Relaxed structures: AuAlO2

In AuAlO2, every Al atom was replaced by Cr or Ir. Each began in the structure of AuAlO2, and the atoms and the lattice relaxed within its symmetry.

AuAlO2 (P63/mmc), relaxed in HSE06 (our DFT code):
{"group": "P6_3/mmc", "cell": {"a": 2.908, "c": 12.145}, "sites": [["Al", "2a", 0, 0, 0], ["Au", "2c", "1/3", "2/3", 0.25], ["O", "4f", "1/3", "2/3", 0.0775]]}

AuAlO2 (P63/mmc), relaxed in SG4 (VASP):
{"group": "P6_3/mmc", "cell": {"a": 2.892, "c": 12.179}, "sites": [["Al", "2a", 0, 0, 0], ["Au", "2c", "1/3", "2/3", 0.25], ["O", "4f", "1/3", "2/3", 0.0777]]}

AuAlO2 (P63/mmc), relaxed in LDA+U (VASP):
{"group": "P6_3/mmc", "cell": {"a": 2.874, "c": 12.09}, "sites": [["Al", "2a", 0, 0, 0], ["Au", "2c", "1/3", "2/3", 0.25], ["O", "4f", "1/3", "2/3", 0.0778]]}

AuAlO2 (P63/mmc), relaxed in HISS (our DFT code):
{"group": "P6_3/mmc", "cell": {"a": 2.903, "c": 12.066}, "sites": [["Al", "2a", 0, 0, 0], ["Au", "2c", "1/3", "2/3", 0.25], ["O", "4f", "1/3", "2/3", 0.0777]]}

AuCrO2 (P63/mmc), spin-polarized, not the ground state, relaxed in HSE06 (our DFT code):
{"group": "P6_3/mmc", "cell": {"a": 3.026, "c": 12.119}, "sites": [["Au", "2c", "1/3", "2/3", 0.25], ["Cr", "2a", 0, 0, 0], ["O", "4f", "1/3", "2/3", 0.0796]]}

AuCrO2 (P63/mmc), spin-polarized, not the ground state, relaxed in PBEsol (our DFT code):
{"group": "P6_3/mmc", "cell": {"a": 2.985, "c": 12.183}, "sites": [["Au", "2c", "1/3", "2/3", 0.25], ["Cr", "2a", 0, 0, 0], ["O", "4f", "1/3", "2/3", 0.0799]]}

AuCrO2 (P63/mmc), spin-polarized, not the ground state, relaxed in r2SCAN (our DFT code):
{"group": "P6_3/mmc", "cell": {"a": 3.014, "c": 12.221}, "sites": [["Au", "2c", "1/3", "2/3", 0.25], ["Cr", "2a", 0, 0, 0], ["O", "4f", "1/3", "2/3", 0.0799]]}

AuCrO2 (P63/mmc), spin-polarized, not the ground state, relaxed in LDA+U (VASP):
{"group": "P6_3/mmc", "cell": {"a": 2.991, "c": 12.092}, "sites": [["Au", "2c", "1/3", "2/3", 0.25], ["Cr", "2a", 0, 0, 0], ["O", "4f", "1/3", "2/3", 0.0812]]}

AuCrO2 (P63/mmc), spin-polarized, not the ground state, relaxed in LAK (VASP):
{"group": "P6_3/mmc", "cell": {"a": 3.076, "c": 12.353}, "sites": [["Au", "2c", "1/3", "2/3", 0.25], ["Cr", "2a", 0, 0, 0], ["O", "4f", "1/3", "2/3", 0.0793]]}

AuCrO2 (P63/mmc), spin-polarized, not the ground state, relaxed in HISS (our DFT code):
{"group": "P6_3/mmc", "cell": {"a": 3.025, "c": 12.047}, "sites": [["Au", "2c", "1/3", "2/3", 0.25], ["Cr", "2a", 0, 0, 0], ["O", "4f", "1/3", "2/3", 0.0798]]}

AuIrO2 (P63/mmc), relaxed in HSE06 (our DFT code) (doubtful: two programs disagree under PBEsol):
{"group": "P6_3/mmc", "cell": {"a": 3.171, "c": 11.988}, "sites": [["Au", "2c", "1/3", "2/3", 0.25], ["Ir", "2a", 0, 0, 0], ["O", "4f", "1/3", "2/3", 0.0781]]}

AuIrO2 (P63/mmc), relaxed in PBEsol (our DFT code) (doubtful: two programs disagree under PBEsol):
{"group": "P6_3/mmc", "cell": {"a": 3.148, "c": 12.05}, "sites": [["Au", "2c", "1/3", "2/3", 0.25], ["Ir", "2a", 0, 0, 0], ["O", "4f", "1/3", "2/3", 0.0781]]}

AuIrO2 (P63/mmc), relaxed in r2SCAN (our DFT code) (doubtful: two programs disagree under PBEsol):
{"group": "P6_3/mmc", "cell": {"a": 3.176, "c": 12.068}, "sites": [["Au", "2c", "1/3", "2/3", 0.25], ["Ir", "2a", 0, 0, 0], ["O", "4f", "1/3", "2/3", 0.0782]]}

AuIrO2 (P63/mmc), relaxed in SG4 (VASP):
{"group": "P6_3/mmc", "cell": {"a": 3.151, "c": 12.074}, "sites": [["Au", "2c", "1/3", "2/3", 0.25], ["Ir", "2a", 0, 0, 0], ["O", "4f", "1/3", "2/3", 0.0786]]}

AuIrO2 (P63/mmc), relaxed in LDA+U (VASP):
{"group": "P6_3/mmc", "cell": {"a": 3.138, "c": 11.944}, "sites": [["Au", "2c", "1/3", "2/3", 0.25], ["Ir", "2a", 0, 0, 0], ["O", "4f", "1/3", "2/3", 0.0786]]}

AuIrO2 (P63/mmc), relaxed in LAK (VASP):
{"group": "P6_3/mmc", "cell": {"a": 3.252, "c": 12.18}, "sites": [["Au", "2c", "1/3", "2/3", 0.25], ["Ir", "2a", 0, 0, 0], ["O", "4f", "1/3", "2/3", 0.0776]]}

AuIrO2 (P63/mmc), relaxed in HISS (our DFT code):
{"group": "P6_3/mmc", "cell": {"a": 3.167, "c": 11.913}, "sites": [["Au", "2c", "1/3", "2/3", 0.25], ["Ir", "2a", 0, 0, 0], ["O", "4f", "1/3", "2/3", 0.0785]]}

AuIrO2 (P63/mmc), held on the lattice of AuAlO2, relaxed in HSE06 (our DFT code):
{"group": "P6_3/mmc", "cell": {"a": 2.908, "c": 12.145}, "sites": [["Au", "2c", "1/3", "2/3", 0.25], ["Ir", "2a", 0, 0, 0], ["O", "4f", "1/3", "2/3", 0.0863]]}

AuIrO2 (P63/mmc), held on the lattice of AuAlO2, relaxed in PBEsol (our DFT code):
{"group": "P6_3/mmc", "cell": {"a": 2.898, "c": 12.177}, "sites": [["Au", "2c", "1/3", "2/3", 0.25], ["Ir", "2a", 0, 0, 0], ["O", "4f", "1/3", "2/3", 0.0864]]}

AuIrO2 (P63/mmc), held on the lattice of AuAlO2, relaxed in r2SCAN (our DFT code):
{"group": "P6_3/mmc", "cell": {"a": 2.9, "c": 12.223}, "sites": [["Au", "2c", "1/3", "2/3", 0.25], ["Ir", "2a", 0, 0, 0], ["O", "4f", "1/3", "2/3", 0.0868]]}

AuIrO2 (P63/mmc), held on the lattice of AuAlO2, relaxed in LDA+U (VASP):
{"group": "P6_3/mmc", "cell": {"a": 2.874, "c": 12.09}, "sites": [["Au", "2c", "1/3", "2/3", 0.25], ["Ir", "2a", 0, 0, 0], ["O", "4f", "1/3", "2/3", 0.0876]]}

AuIrO2 (P63/mmc), held on the lattice of AuAlO2, relaxed in LAK (VASP):
{"group": "P6_3/mmc", "cell": {"a": 2.934, "c": 12.363}, "sites": [["Au", "2c", "1/3", "2/3", 0.25], ["Ir", "2a", 0, 0, 0], ["O", "4f", "1/3", "2/3", 0.0872]]}

AuIrO2 (P63/mmc), held on the lattice of AuAlO2, relaxed in HISS (our DFT code):
{"group": "P6_3/mmc", "cell": {"a": 2.903, "c": 12.066}, "sites": [["Au", "2c", "1/3", "2/3", 0.25], ["Ir", "2a", 0, 0, 0], ["O", "4f", "1/3", "2/3", 0.0865]]}
